Crystal record: TiSn2S5Se (P3m1)

The starting structure is that of SnS2 (P-3m1), with 1/6 of the S replaced by Se and 1/3 of the Sn replaced by Ti in one ordered arrangement.

Structure relaxed by PBE+D3(BJ) in the program GPAW. Also run on that structure: the hybrid HSEsol (VASP). Relaxed separately: the machine-learned potential MACE-MPA-0+D3(BJ).

Computing times, on virtual CPUs of a shared server
Method | k-points | One run
PBE+D3(BJ) (GPAW) | 8×8×2 | 1.7 min on 2 CPUs
GLLB-SC (GPAW) | 8×8×2 | 1.9 min on 2 CPUs
HSEsol (VASP) | 5×5×1 | not given
MACE-MPA-0+D3(BJ) | n/a | under 1 s on 1 CPU
One run is the wall time to compute the 9-atom cell from scratch, at fixed geometry with those k-points, plus any analysis of its bands, orbitals and charges, which differs between methods.

The formation energy's elemental references include the S8 molecule.

Property | PBE+D3(BJ) | HSEsol | MACE-MPA-0+D3(BJ)
Band gap (eV) | 0.06 | 0.67 | n/a
Formation energy (eV/atom) | −0.776 | n/a | −0.769
Volume per atom (Å³) | 21.54 | n/a | 21.74
Bulk modulus (GPa) | 39 | n/a | 37

G0W0@PBE in the program VASP has no result, as it needs a gap in the underlying bands, and they have none.

At 0 K, MACE-MPA-0+D3(BJ) finds no imaginary vibration in a supercell of 36 atoms.

data_TiSn2S5Se
_symmetry_space_group_name_H-M 'P3m1'
_symmetry_Int_Tables_number 156
_cell_length_a 3.598
_cell_length_b 3.598
_cell_length_c 17.29
_cell_angle_alpha 90
_cell_angle_beta 90
_cell_angle_gamma 120
loop_
_atom_site_label
_atom_site_fract_x
_atom_site_fract_y
_atom_site_fract_z
S1 0.6667 0.3333 0.9174
S2 0 0 0.7518
S3 0.6667 0.3333 0.5782
S4 0.6667 0.3333 0.2519
S5 0 0 0.0908
Ti1 0.3333 0.6667 0.3254
Se1 0 0 0.4155
Sn1 0.3333 0.6667 0.0041
Sn2 0.3333 0.6667 0.665

Ti has 3 S at 2.44 and 3 Se at 2.60 Å; Sn has 6 S at 2.56 Å.